Tetragonal Mg4Hg3O7 from first principles

This crystal was built from Mg4Zn3O7 (I4/mmm; itself made from MgO by substitution) by replacing Zn by Hg.

r2SCAN: meta-GGA DFT (VASP), gave the structure
PBEsol: plane-wave DFT (VASP), relaxed for itself
PET-OMAD-S: machine-learned potential, relaxed for itself

Computing times, on virtual CPUs of a shared Intel Xeon server
Method | k-points | One run
r2SCAN (VASP) | 10×10×10 | 3.3 min on 12 CPUs
PBEsol (VASP) | 10×10×10 | 4.2 min on 2 CPUs
OFR2 (VASP) | 10×10×10 | 2.8 min on 6 CPUs
HSE06 (VASP) | 6×6×6 | 3.3 h on 16 CPUs
PET-OMAD-S | n/a | under 1 s on 1 CPU
One run is the wall time to compute the 14-atom cell from scratch, at fixed geometry with those k-points, plus any analysis of its bands, orbitals and charges, which differs between methods.

A machine-learned potential finds that this structure, once disturbed, distorts and gains at least 27 meV per atom. The density of states is a broadened average over interpolated bands, and can be 20% or more from the value at the Fermi level itself.

Property | Method and value
Formation energy (eV/atom) | r2SCAN gives −1.720, PBEsol gives −1.611
Volume per atom (Å³) | r2SCAN gives 12.03, PBEsol gives 11.94, PET-OMAD-S gives 11.89
Bulk modulus (GPa) | PBEsol gives 120, PET-OMAD-S gives 113
Density of states within 0.4 eV of E_F (states/eV per atom) | r2SCAN gives 0.08, PBEsol gives 0.08

It has no band gap in r2SCAN, and the states at the Fermi level are mainly O p and Hg d.

At 0 K, PBEsol finds no imaginary vibration at the zone centre, though PET-OMAD-S finds it unstable, with imaginary vibration in a supercell of 56 atoms (down to 375i cm⁻¹).

The crystal is tetragonal (I4/mmm). Its primitive cell in POSCAR format:
Mg4Hg3O7
1.0
0 -3.1932 0
-3.1932 0 0
1.5966 -1.5966 -16.5127
O Mg Hg
7 4 3
Direct
0.7807 0.2193 0.4386
0.2193 0.7807 0.5614
0.6586 0.3414 0.6828
0.0921 0.9079 0.8159
0.5 0.5 0
0.9079 0.0921 0.1841
0.3414 0.6586 0.3172
0.8423 0.1577 0.3155
0.2804 0.7196 0.4392
0.7196 0.2804 0.5608
0.1577 0.8423 0.6845
0.5843 0.4157 0.8314
0 0 0
0.4157 0.5843 0.1686